Relaxed structures: NbIr3

In NbIr3, one Nb atom in 8 was replaced by Fe, Cu or Ru. All runs used one cell of 32 atoms, in which the atoms and the lattice relaxed.

Fe substituting for Nb in NbIr3 (Pm-3m), 1 in 8, spin-polarized, relaxed in r2SCAN:
{"group": "Pm-3m", "cell": {"a": 7.78}, "sites": [["Fe", "1a", 0, 0, 0], ["Ir", "12i", 0, 0.2492, 0.2492], ["Ir", "12j", 0.2502, 0.2502, 0.5], ["Nb", "1b", 0.5, 0.5, 0.5], ["Nb", "3c", 0, 0.5, 0.5], ["Nb", "3d", 0, 0, 0.5]]}

Fe substituting for Nb in NbIr3 (Pm-3m), 1 in 8, spin-polarized, relaxed in PBEsol:
{"group": "Pm-3m", "cell": {"a": 7.742}, "sites": [["Fe", "1a", 0, 0, 0], ["Ir", "12i", 0, 0.2487, 0.2487], ["Ir", "12j", 0.2501, 0.2501, 0.5], ["Nb", "1b", 0.5, 0.5, 0.5], ["Nb", "3c", 0, 0.5, 0.5], ["Nb", "3d", 0, 0, 0.5]]}

Fe substituting for Nb in NbIr3 (Pm-3m), 1 in 8, spin-polarized, relaxed in r2SCAN+rVV10:
{"group": "Pm-3m", "cell": {"a": 7.759}, "sites": [["Fe", "1a", 0, 0, 0], ["Ir", "12i", 0, 0.2491, 0.2491], ["Ir", "12j", 0.2501, 0.2501, 0.5], ["Nb", "1b", 0.5, 0.5, 0.5], ["Nb", "3c", 0, 0.5, 0.5], ["Nb", "3d", 0, 0, 0.5]]}

Fe substituting for Nb in NbIr3 (Pm-3m), 1 in 8, spin-polarized, relaxed in HSE06:
{"group": "Pm-3m", "cell": {"a": 7.746}, "sites": [["Fe", "1a", 0, 0, 0], ["Ir", "12i", 0, 0.2499, 0.2499], ["Ir", "12j", 0.2502, 0.2502, 0.5], ["Nb", "1b", 0.5, 0.5, 0.5], ["Nb", "3c", 0, 0.5, 0.5], ["Nb", "3d", 0, 0, 0.5]]}

Cu substituting for Nb in NbIr3 (Pm-3m), 1 in 8, relaxed in r2SCAN:
{"group": "Pm-3m", "cell": {"a": 7.777}, "sites": [["Cu", "1a", 0, 0, 0], ["Ir", "12i", 0, 0.2496, 0.2496], ["Ir", "12j", 0.2504, 0.2504, 0.5], ["Nb", "1b", 0.5, 0.5, 0.5], ["Nb", "3c", 0, 0.5, 0.5], ["Nb", "3d", 0, 0, 0.5]]}

Cu substituting for Nb in NbIr3 (Pm-3m), 1 in 8, relaxed in PBEsol:
{"group": "Pm-3m", "cell": {"a": 7.741}, "sites": [["Cu", "1a", 0, 0, 0], ["Ir", "12i", 0, 0.2495, 0.2495], ["Ir", "12j", 0.2503, 0.2503, 0.5], ["Nb", "1b", 0.5, 0.5, 0.5], ["Nb", "3c", 0, 0.5, 0.5], ["Nb", "3d", 0, 0, 0.5]]}

Cu substituting for Nb in NbIr3 (Pm-3m), 1 in 8, relaxed in r2SCAN+rVV10:
{"group": "Pm-3m", "cell": {"a": 7.755}, "sites": [["Cu", "1a", 0, 0, 0], ["Ir", "12i", 0, 0.2494, 0.2494], ["Ir", "12j", 0.2504, 0.2504, 0.5], ["Nb", "1b", 0.5, 0.5, 0.5], ["Nb", "3c", 0, 0.5, 0.5], ["Nb", "3d", 0, 0, 0.5]]}

Cu substituting for Nb in NbIr3 (Pm-3m), 1 in 8, relaxed in HSE06:
{"group": "Pm-3m", "cell": {"a": 7.742}, "sites": [["Cu", "1a", 0, 0, 0], ["Ir", "12i", 0, 0.2503, 0.2503], ["Ir", "12j", 0.2503, 0.2503, 0.5], ["Nb", "1b", 0.5, 0.5, 0.5], ["Nb", "3c", 0, 0.5, 0.5], ["Nb", "3d", 0, 0, 0.5]]}

Ru substituting for Nb in NbIr3 (Pm-3m), 1 in 8, relaxed in r2SCAN:
{"group": "Pm-3m", "cell": {"a": 7.784}, "sites": [["Ir", "12i", 0, 0.2478, 0.2478], ["Ir", "12j", 0.2504, 0.2504, 0.5], ["Nb", "1b", 0.5, 0.5, 0.5], ["Nb", "3c", 0, 0.5, 0.5], ["Nb", "3d", 0, 0, 0.5], ["Ru", "1a", 0, 0, 0]]}

Ru substituting for Nb in NbIr3 (Pm-3m), 1 in 8, relaxed in PBEsol:
{"group": "Pm-3m", "cell": {"a": 7.749}, "sites": [["Ir", "12i", 0, 0.2479, 0.2479], ["Ir", "12j", 0.2503, 0.2503, 0.5], ["Nb", "1b", 0.5, 0.5, 0.5], ["Nb", "3c", 0, 0.5, 0.5], ["Nb", "3d", 0, 0, 0.5], ["Ru", "1a", 0, 0, 0]]}

Ru substituting for Nb in NbIr3 (Pm-3m), 1 in 8, relaxed in r2SCAN+rVV10:
{"group": "Pm-3m", "cell": {"a": 7.763}, "sites": [["Ir", "12i", 0, 0.2478, 0.2478], ["Ir", "12j", 0.2504, 0.2504, 0.5], ["Nb", "1b", 0.5, 0.5, 0.5], ["Nb", "3c", 0, 0.5, 0.5], ["Nb", "3d", 0, 0, 0.5], ["Ru", "1a", 0, 0, 0]]}

Ru substituting for Nb in NbIr3 (Pm-3m), 1 in 8, relaxed in HSE06:
{"group": "Pm-3m", "cell": {"a": 7.745}, "sites": [["Ir", "12i", 0, 0.248, 0.248], ["Ir", "12j", 0.2504, 0.2504, 0.5], ["Nb", "1b", 0.5, 0.5, 0.5], ["Nb", "3c", 0, 0.5, 0.5], ["Nb", "3d", 0, 0, 0.5], ["Ru", "1a", 0, 0, 0]]}
